Relaxed structures: Pt3NiGeSi3

Biaxial strain was applied to Pt3NiGeSi3 in the (001) plane. Positive strain is tensile. Indices refer to the conventional cell of the ordered crystal (Pm). The atoms and the rest of the lattice relaxed, so that the only stress is the imposed one.

Pt3NiGeSi3 (Pm), relaxed in PBE (VASP):
{"group": "Pm", "cell": {"a": 5.544, "b": 3.592, "c": 6.036, "beta": 90.14}, "sites": [["Ge", "1b", 0.8118, 0.5, 0.5774], ["Ni", "1b", 0.4978, 0.5, 0.2928], ["Pt", "1a", 0.4891, 0, 0.6895], ["Pt", "1a", 0.9983, 0, 0.8198], ["Pt", "1b", 0.0043, 0.5, 0.1971], ["Si", "1a", 0.1984, 0, 0.4029], ["Si", "1a", 0.6725, 0, 0.0927], ["Si", "1b", 0.3278, 0.5, 0.9279]]}

Pt3NiGeSi3 (Pm), -1.6% biaxial strain in the (001) plane, relaxed in PBE (VASP):
{"group": "Pm", "cell": {"a": 5.456, "b": 3.534, "c": 6.148, "beta": 90.32}, "sites": [["Ge", "1b", 0.814, 0.5, 0.5741], ["Ni", "1b", 0.4966, 0.5, 0.2919], ["Pt", "1a", 0.4891, 0, 0.6916], ["Pt", "1a", 0.9975, 0, 0.8217], ["Pt", "1b", 0.0015, 0.5, 0.198], ["Si", "1a", 0.205, 0, 0.4016], ["Si", "1a", 0.6703, 0, 0.0903], ["Si", "1b", 0.326, 0.5, 0.9308]]}

Pt3NiGeSi3 (Pm), -0.8% biaxial strain in the (001) plane, relaxed in PBE (VASP):
{"group": "Pm", "cell": {"a": 5.5, "b": 3.563, "c": 6.09, "beta": 90.23}, "sites": [["Ge", "1b", 0.8129, 0.5, 0.5758], ["Ni", "1b", 0.4971, 0.5, 0.2925], ["Pt", "1a", 0.4892, 0, 0.6905], ["Pt", "1a", 0.998, 0, 0.8207], ["Pt", "1b", 0.0028, 0.5, 0.1975], ["Si", "1a", 0.2017, 0, 0.4022], ["Si", "1a", 0.6714, 0, 0.0915], ["Si", "1b", 0.3269, 0.5, 0.9293]]}

Pt3NiGeSi3 (Pm), +0.8% biaxial strain in the (001) plane, relaxed in PBE (VASP):
{"group": "Pm", "cell": {"a": 5.589, "b": 3.62, "c": 5.985, "beta": 90.07}, "sites": [["Ge", "1b", 0.8107, 0.5, 0.5791], ["Ni", "1b", 0.4987, 0.5, 0.2927], ["Pt", "1a", 0.4888, 0, 0.6884], ["Pt", "1a", 0.9984, 0, 0.819], ["Pt", "1b", 0.006, 0.5, 0.197], ["Si", "1a", 0.1953, 0, 0.4035], ["Si", "1a", 0.6734, 0, 0.0938], ["Si", "1b", 0.3286, 0.5, 0.9264]]}

Pt3NiGeSi3 (Pm), +1.6% biaxial strain in the (001) plane, relaxed in PBE (VASP):
{"group": "Pm", "cell": {"a": 5.633, "b": 3.649, "c": 5.936, "beta": 90.01}, "sites": [["Ge", "1b", 0.8096, 0.5, 0.4192], ["Ni", "1b", 0.5, 0.5, 0.7075], ["Pt", "1a", 0.4884, 0, 0.3127], ["Pt", "1a", 0.9983, 0, 0.1815], ["Pt", "1b", 0.0079, 0.5, 0.8031], ["Si", "1a", 0.1922, 0, 0.5957], ["Si", "1a", 0.6741, 0, 0.9053], ["Si", "1b", 0.3295, 0.5, 0.0751]]}

Pt3NiGeSi3 (Pm), +1.6% biaxial strain in the (001) plane, other dimensions held, relaxed in PBE (VASP):
{"group": "Pm", "cell": {"a": 5.633, "b": 3.649, "c": 6.036, "beta": 90.14}, "sites": [["Ge", "1b", 0.8093, 0.5, 0.5796], ["Ni", "1b", 0.5012, 0.5, 0.29], ["Pt", "1a", 0.4862, 0, 0.6898], ["Pt", "1a", 0.9962, 0, 0.8197], ["Pt", "1b", 0.0088, 0.5, 0.1987], ["Si", "1a", 0.1964, 0, 0.4035], ["Si", "1a", 0.6755, 0, 0.0931], ["Si", "1b", 0.3265, 0.5, 0.9257]]}
